Crystal record: InB3P2As2 (Cm)

InB3P2As2 was derived from InGa3P2As2 (Cm; itself made from Ga2PAs by substitution) by replacing Ga by B.

How was it computed?
The geometry is from PBEsol (our DFT code, 420 eV cutoff) under symmetry constraints. Values from the machine-learned potential PET-OMAD-S and r2SCAN (our DFT code) follow a separate relaxation.

Computing times, on virtual CPUs of a shared AMD EPYC server
Method | k-points | One run
PBEsol (our DFT code) | 10×10×5 | 58 s on 1 CPU
r2SCAN (our DFT code) | 10×10×5 | 77 s on 1 CPU
HSE06 (our DFT code) | 10×10×5 | 63 s on 8 CPUs
PET-OMAD-S | n/a | under 1 s on 1 CPU
One run is the wall time to compute the 8-atom cell from scratch, at fixed geometry with those k-points, plus any analysis of its bands, orbitals and charges, which differs between methods.

The formation energy's elemental references include orthorhombic P.

Where are the atoms?
The crystal is monoclinic (Cm). Its primitive cell in fractional coordinates:
a, b, c = 6.077, 6.077, 6.217 Å; α, β, γ = 98.64°, 98.64°, 33.12°
P 0.5675 0.5675 0.1472
P 0.0834 0.0834 0.7448
B 0.0088 0.0088 0.0006
B 0.7372 0.7372 0.2314
B 0.2516 0.2516 0.764
As 0.28 0.28 0.4262
As 0.8219 0.8219 0.9388
In 0.4996 0.4996 0.497

What is known of its stability?
At 0 K, PBEsol finds no imaginary vibration at the zone centre.

What does the calculation predict?
Method | Band gap (eV) | Formation energy (eV/atom) | Volume per atom (Å³) | Bulk modulus (GPa)
PBEsol | 0.00 | 0.015 | 15.49 | n/a
PET-OMAD-S | n/a | 0.003 | 15.49 | 112
r2SCAN | 0.28 | −0.049 | 15.75 | 114

It has no band gap in PBEsol. GAM in the program VASP disagrees on the formation energy, giving 0.200 eV/atom.